Relaxed structures: Pt2PdAl

In Pt2PdAl, every Al atom was replaced by Si, Ga or Sn. Each began in the structure of Pt2PdAl, and the atoms and the lattice relaxed within its symmetry.

Pt2PdAl (Fmmm), relaxed in optB88-vdW (VASP):
{"group": "Fmmm", "cell": {"a": 7.709, "b": 7.778, "c": 8.041}, "sites": [["Al", "8i", 0, 0, 0.2476], ["Pd", "8g", 0.1985, 0, 0.5], ["Pt", "8f", 0.25, 0.25, 0.25], ["Pt", "8h", 0, 0.2017, 0]]}

Pt2PdAl (Fmmm), relaxed in SOGGA (VASP):
{"group": "Fmmm", "cell": {"a": 7.609, "b": 7.654, "c": 7.845}, "sites": [["Al", "8i", 0, 0, 0.2502], ["Pd", "8h", 0, 0.2135, 0.5], ["Pt", "8f", 0.25, 0.25, 0.25], ["Pt", "8g", 0.214, 0, 0]]}

Pt2PdAl (Fmmm), relaxed in r2SCAN+SOC (our DFT code):
{"group": "Fmmm", "cell": {"a": 7.662, "b": 7.701, "c": 7.937}, "sites": [["Al", "8i", 0, 0, 0.2483], ["Pd", "8g", 0.2038, 0, 0.5], ["Pt", "8f", 0.25, 0.25, 0.25], ["Pt", "8h", 0, 0.2062, 0]]}

Pt2PdAl (Fmmm), relaxed in HSE03 (our DFT code):
{"group": "Fmmm", "cell": {"a": 7.615, "b": 7.752, "c": 7.924}, "sites": [["Al", "8i", 0, 0, 0.2468], ["Pd", "8g", 0.2006, 0, 0.5], ["Pt", "8f", 0.25, 0.25, 0.25], ["Pt", "8h", 0, 0.2047, 0]]}

Pt2PdAl (Fmmm), relaxed in PBEsol (SIESTA):
{"group": "Fmmm", "cell": {"a": 7.642, "b": 7.685, "c": 7.887}, "sites": [["Al", "8i", 0, 0, 0.2505], ["Pd", "8h", 0, 0.2136, 0.5], ["Pt", "8f", 0.25, 0.25, 0.25], ["Pt", "8g", 0.214, 0, 0]]}

Pt2PdSi (Fmmm), unstable to distortion according to a learned potential, relaxed in r2SCAN+SOC (our DFT code):
{"group": "Fmmm", "cell": {"a": 7.667, "b": 7.669, "c": 7.885}, "sites": [["Pd", "8g", 0.181, 0, 0.5], ["Pt", "8f", 0.25, 0.25, 0.25], ["Pt", "8h", 0, 0.1845, 0], ["Si", "8i", 0, 0, 0.2472]]}

Pt2PdSi (Fmmm), unstable to distortion according to a learned potential, relaxed in HSE06 (our DFT code):
{"group": "Fmmm", "cell": {"a": 7.655, "b": 7.659, "c": 7.849}, "sites": [["Pd", "8h", 0, 0.1808, 0.5], ["Pt", "8f", 0.25, 0.25, 0.25], ["Pt", "8g", 0.1843, 0, 0], ["Si", "8i", 0, 0, 0.2475]]}

Pt2PdGa (Fmmm), relaxed in r2SCAN+SOC (our DFT code):
{"group": "Fmmm", "cell": {"a": 7.65, "b": 7.794, "c": 7.971}, "sites": [["Ga", "8i", 0, 0, 0.2468], ["Pd", "8g", 0.201, 0, 0.5], ["Pt", "8f", 0.25, 0.25, 0.25], ["Pt", "8h", 0, 0.2051, 0]]}

Pt2PdGa (Fmmm), relaxed in HSE06 (our DFT code):
{"group": "Fmmm", "cell": {"a": 7.587, "b": 7.854, "c": 7.958}, "sites": [["Ga", "8i", 0, 0, 0.245], ["Pd", "8g", 0.1999, 0, 0.5], ["Pt", "8f", 0.25, 0.25, 0.25], ["Pt", "8h", 0, 0.2061, 0]]}

Pt2PdSn (P4/mmm), relaxed in optB88-vdW (VASP):
{"group": "P4/mmm", "cell": {"a": 4.051, "c": 4.062}, "sites": [["Pd", "1c", 0.5, 0.5, 0], ["Pt", "2e", 0, 0.5, 0.5], ["Sn", "1a", 0, 0, 0]]}

Pt2PdSn (P4/mmm), relaxed in SOGGA (VASP):
{"group": "P4/mmm", "cell": {"a": 3.972, "c": 3.988}, "sites": [["Pd", "1c", 0.5, 0.5, 0], ["Pt", "2e", 0, 0.5, 0.5], ["Sn", "1a", 0, 0, 0]]}

Pt2PdSn (P4/mmm), relaxed in r2SCAN+SOC (our DFT code):
{"group": "P4/mmm", "cell": {"a": 4.011, "c": 4.019}, "sites": [["Pd", "1a", 0, 0, 0], ["Pt", "2e", 0, 0.5, 0.5], ["Sn", "1c", 0.5, 0.5, 0]]}

Pt2PdSn (P4/mmm), relaxed in HSE03 (our DFT code):
{"group": "P4/mmm", "cell": {"a": 4.004, "c": 4.019}, "sites": [["Pd", "1c", 0.5, 0.5, 0], ["Pt", "2e", 0, 0.5, 0.5], ["Sn", "1a", 0, 0, 0]]}

Pt2PdSn (P4/mmm), relaxed in HSE06 (our DFT code):
{"group": "P4/mmm", "cell": {"a": 4.0, "c": 4.016}, "sites": [["Pd", "1c", 0.5, 0.5, 0], ["Pt", "2e", 0, 0.5, 0.5], ["Sn", "1a", 0, 0, 0]]}

Pt2PdSn (P4/mmm), relaxed in PBEsol (SIESTA):
{"group": "P4/mmm", "cell": {"a": 3.999, "c": 4.016}, "sites": [["Pd", "1c", 0.5, 0.5, 0], ["Pt", "2e", 0, 0.5, 0.5], ["Sn", "1a", 0, 0, 0]]}

Pt2PdSn (Pmmm), held on the lattice of Pt2PdAl, relaxed in r2SCAN (our DFT code):
{"group": "Pmmm", "cell": {"a": 3.826, "b": 3.852, "c": 3.98}, "sites": [["Pd", "1b", 0.5, 0, 0], ["Pt", "1e", 0, 0.5, 0], ["Pt", "1h", 0.5, 0.5, 0.5], ["Sn", "1c", 0, 0, 0.5]]}

Pt2PdSn (Pmmm), held on the lattice of Pt2PdAl, relaxed in r2SCAN+SOC (our DFT code):
{"group": "Pmmm", "cell": {"a": 3.831, "b": 3.85, "c": 3.968}, "sites": [["Pd", "1b", 0.5, 0, 0], ["Pt", "1e", 0, 0.5, 0], ["Pt", "1h", 0.5, 0.5, 0.5], ["Sn", "1c", 0, 0, 0.5]]}

Pt2PdSn (Pmmm), held on the lattice of Pt2PdAl, relaxed in HSE06 (our DFT code):
{"group": "Pmmm", "cell": {"a": 3.802, "b": 3.877, "c": 3.959}, "sites": [["Pd", "1b", 0.5, 0, 0], ["Pt", "1e", 0, 0.5, 0], ["Pt", "1h", 0.5, 0.5, 0.5], ["Sn", "1c", 0, 0, 0.5]]}
